Relaxed structures: Ba2Cu4Zn5

The amount of Pt in Ba2Cu4Zn5 was varied, by putting it in place of one Cu atom (next to 2 Cu and 4 Zn) in cells of 33, 22 and 11 atoms. In each cell the atoms and the lattice relaxed.

Ba2Cu4Zn5 (C2/m), relaxed in HSE06:
{"group": "C2/m", "cell": {"a": 13.138, "b": 5.577, "c": 8.023, "beta": 127.28}, "sites": [["Ba", "4i", 0.2289, 0.5, 0.2987], ["Cu", "4i", 0.1077, 0.5, 0.5567], ["Cu", "4i", 0.2253, 0, 0.0637], ["Zn", "2a", 0, 0, 0], ["Zn", "8j", 0.0505, 0.2525, 0.7657]]}

Pt substituting for Cu (next to 2 Cu and 4 Zn) in Ba2Cu4Zn5 (C2/m), 8.33% Pt, relaxed in r2SCAN:
33
Lattice="-4.848 0 6.2701 8.1356 0 6.3235 6.4918 8.2764 0.0267" pbc="T T T"
Zn 4.677 6.855 1.449
Zn 4.68 4.169 1.47
Ba 1.501 2.725 1.922
Pt 2.901 0 2.828
Cu 2.951 5.496 2.802
Cu 5.167 5.528 3.517
Ba 0.144 0 4.385
Ba 6.63 2.78 4.389
Zn 3.436 6.853 4.839
Zn 3.458 1.361 4.91
Zn 3.44 4.167 4.863
Zn 9.95 6.915 4.937
Cu 5.56 0 5.898
Cu -0.957 2.782 5.869
Cu 5.535 5.494 5.896
Zn 1.644 2.778 6.351
Zn 8.136 5.499 6.377
Cu -2.258 0 6.616
Cu 4.24 2.786 6.724
Cu 10.731 5.49 6.751
Zn -0.137 1.357 7.722
Zn 6.321 1.422 7.746
Zn 6.355 6.919 7.749
Zn 6.324 4.108 7.767
Ba 3.183 0 8.237
Ba 3.145 5.551 8.219
Cu 4.595 2.781 9.099
Cu 0.42 0 9.805
Cu 6.811 2.749 9.814
Ba 8.274 5.496 10.686
Zn 5.08 1.423 11.135
Zn 5.084 4.109 11.16
Zn 3.259 0 12.507

Pt substituting for Cu (next to 2 Cu and 4 Zn) in Ba2Cu4Zn5 (C2/m), 8.33% Pt, relaxed in PBEsol:
33
Lattice="-4.784 0 6.2339 8.0703 0 6.3195 6.4272 8.1056 0.0428" pbc="T T T"
Zn 4.651 4.064 1.495
Zn 4.648 6.736 1.48
Ba 1.48 2.671 1.903
Pt 2.853 0 2.815
Cu 2.911 5.382 2.795
Cu 5.144 5.413 3.521
Ba 0.166 0 4.385
Ba 6.585 2.722 4.4
Zn 3.406 4.066 4.836
Zn 3.402 6.737 4.803
Zn 3.425 1.35 4.882
Zn 9.852 6.756 4.925
Cu 5.466 0 5.904
Cu -0.985 2.721 5.859
Cu 5.442 5.384 5.902
Zn 1.649 2.72 6.326
Zn 8.076 5.386 6.368
Cu -2.159 0 6.569
Cu 4.27 2.727 6.695
Cu 10.697 5.379 6.738
Zn -0.106 1.347 7.714
Zn 6.291 1.369 7.757
Zn 6.294 4.042 7.771
Zn 6.321 6.759 7.757
Ba 3.157 0 8.205
Ba 3.124 5.435 8.179
Cu 4.555 2.724 9.071
Cu 0.444 0 9.772
Cu 6.787 2.693 9.797
Ba 8.228 5.383 10.677
Zn 5.045 1.368 11.08
Zn 5.049 4.039 11.113
Zn 3.253 0 12.469

Pt substituting for Cu (next to 2 Cu and 4 Zn) in Ba2Cu4Zn5 (C2/m), 8.33% Pt, relaxed in HSE06:
33
Lattice="-4.9115 0 6.3906 8.2334 0 6.4382 6.5725 8.4016 0.0238" pbc="T T T"
Zn 4.743 4.233 1.515
Zn 4.74 6.968 1.502
Ba 1.538 2.75 1.923
Cu 2.968 5.578 2.844
Pt 2.961 0 2.872
Cu 5.24 5.614 3.588
Ba 0.16 0 4.488
Ba 6.697 2.825 4.509
Zn 3.48 1.394 4.949
Zn 3.472 4.23 4.937
Zn 3.479 6.976 4.895
Zn 10.053 7.008 4.973
Cu 5.602 0 6.028
Cu -0.972 2.821 5.99
Cu 5.6 5.581 6.014
Zn 1.663 2.818 6.487
Zn 8.235 5.584 6.511
Cu -2.287 0 6.744
Cu 4.295 2.808 6.83
Cu 10.867 5.594 6.854
Zn -0.156 1.391 7.91
Zn 6.401 1.434 7.916
Zn 6.404 4.169 7.93
Zn 6.416 7.011 7.934
Ba 3.199 5.652 8.338
Ba 3.226 0 8.35
Cu 4.629 2.824 9.258
Cu 0.45 0 10.005
Cu 6.901 2.788 10.002
Ba 8.358 5.577 10.924
Zn 5.14 1.426 11.31
Zn 5.132 4.171 11.351
Zn 3.28 0 12.718

Pt substituting for Cu (next to 2 Cu and 4 Zn) in Ba2Cu4Zn5 (C2/m), 12.5% Pt, relaxed in r2SCAN:
22
Lattice="-6.4927 -2.7745 -0.0024 -1.6193 2.7724 -6.3053 4.8664 -5.5344 -6.2976" pbc="T T T"
Zn 1.44 -4.2 -11.179
Ba -1.74 -2.788 -10.673
Pt -0.377 -5.522 -9.783
Cu -4.574 -2.766 -9.111
Ba -3.121 -5.526 -8.213
Zn -6.298 -1.435 -7.776
Zn 0.188 -4.175 -7.692
Zn 0.193 -1.34 -7.743
Cu 2.294 -5.535 -6.713
Cu -4.204 -2.774 -6.726
Zn -1.622 -2.744 -6.246
Cu -5.516 -0.016 -5.974
Cu 0.947 -2.751 -5.877
Zn -3.45 -4.185 -4.855
Zn 3.036 -4.11 -4.862
Zn -3.422 -1.346 -4.871
Ba -0.104 0.026 -4.379
Cu 1.318 -2.78 -3.506
Cu -2.868 -0.005 -2.781
Ba -1.497 -2.787 -1.947
Zn -4.675 -1.349 -1.42
Zn -0.026 -0.023 -0.029

Pt substituting for Cu (next to 2 Cu and 4 Zn) in Ba2Cu4Zn5 (C2/m), 12.5% Pt, relaxed in PBEsol:
22
Lattice="-6.4298 -2.715 -0.029 -1.6282 2.71 -6.2892 4.7925 -5.4136 -6.2573" pbc="T T T"
Zn 1.398 -4.087 -11.111
Ba -1.776 -2.727 -10.659
Pt -0.436 -5.402 -9.761
Cu -4.548 -2.713 -9.094
Ba -3.116 -5.408 -8.178
Zn -6.283 -1.381 -7.798
Zn 0.139 -4.067 -7.683
Zn 0.143 -1.33 -7.733
Cu 2.188 -5.417 -6.669
Cu -4.248 -2.709 -6.706
Zn -1.628 -2.683 -6.24
Cu -5.422 -0.024 -5.988
Cu 0.974 -2.691 -5.866
Zn -3.422 -4.071 -4.831
Zn 3.005 -4.045 -4.812
Zn -3.395 -1.341 -4.843
Ba -0.135 0.023 -4.376
Cu 1.277 -2.719 -3.493
Cu -2.848 -0.003 -2.78
Ba -1.48 -2.726 -1.94
Zn -4.65 -1.349 -1.455
Zn -0.025 -0.024 -0.028

Pt substituting for Cu (next to 2 Cu and 4 Zn) in Ba2Cu4Zn5 (C2/m), 12.5% Pt, relaxed in HSE06:
22
Lattice="-6.5841 -2.8172 -0.0036 -1.6416 2.8112 -6.425 4.9231 -5.5946 -6.4069" pbc="T T T"
Zn 1.424 -4.228 -11.347
Ba -1.758 -2.832 -10.9
Pt -0.365 -5.593 -9.968
Cu -4.641 -2.796 -9.268
Ba -3.153 -5.588 -8.355
Zn 0.171 -4.201 -7.892
Zn -6.399 -1.442 -7.936
Zn 0.189 -1.361 -7.908
Cu 2.293 -5.577 -6.816
Cu -4.272 -2.832 -6.839
Zn -1.636 -2.772 -6.339
Cu -5.613 0.005 -6.082
Cu 0.984 -2.801 -6.007
Zn -3.494 -4.231 -4.913
Zn 3.085 -4.152 -4.927
Zn -3.491 -1.394 -4.914
Ba -0.097 0.045 -4.497
Cu 1.307 -2.805 -3.576
Cu -2.879 -0.006 -2.825
Ba -1.536 -2.829 -1.924
Zn -4.748 -1.391 -1.499
Zn -0.049 -0.027 -0.042

Pt substituting for Cu (next to 2 Cu and 4 Zn) in Ba2Cu4Zn5 (C2/m), 25% Pt, relaxed in r2SCAN:
11
Lattice="0 -5.6115 0 -6.4794 2.8057 0.0482 -1.567 2.8057 -6.3283" pbc="T T T"
Zn -1.588 -2.806 -6.287
Cu -5.504 0 -5.96
Zn -3.408 -1.342 -4.878
Zn -3.408 1.342 -4.878
Ba -6.549 2.806 -4.358
Pt -5.218 0 -3.474
Cu -2.841 0 -2.774
Ba -1.468 -2.806 -1.928
Zn -4.642 -1.347 -1.397
Zn -4.642 1.347 -1.397
Cu -2.532 0 -0.399

Pt substituting for Cu (next to 2 Cu and 4 Zn) in Ba2Cu4Zn5 (C2/m), 25% Pt, relaxed in PBEsol:
11
Lattice="0 -5.4589 0 -6.4213 2.7294 0.0053 -1.5949 2.7294 -6.332" pbc="T T T"
Zn -1.61 -2.729 -6.299
Cu -5.412 0 -6.003
Zn -3.382 -1.339 -4.867
Zn -3.382 1.339 -4.867
Ba -6.536 2.729 -4.416
Pt -5.207 0 -3.519
Cu -2.834 0 -2.783
Ba -1.456 -2.729 -1.915
Zn -4.637 -1.34 -1.446
Zn -4.637 1.34 -1.446
Cu -2.582 0 -0.405

Pt substituting for Cu (next to 2 Cu and 4 Zn) in Ba2Cu4Zn5 (C2/m), 25% Pt, relaxed in HSE06:
11
Lattice="0 -5.6825 0 -6.5561 2.8412 0.0218 -1.6121 2.8412 -6.4286" pbc="T T T"
Zn -1.637 -2.841 -6.371
Cu -5.592 0 -6.075
Zn -3.482 -1.372 -4.929
Zn -3.482 1.372 -4.929
Ba -6.628 2.841 -4.475
Pt -5.277 0 -3.552
Cu -2.871 0 -2.817
Ba -1.477 -2.841 -1.947
Zn -4.717 -1.387 -1.483
Zn -4.717 1.387 -1.483
Cu -2.571 0 -0.404
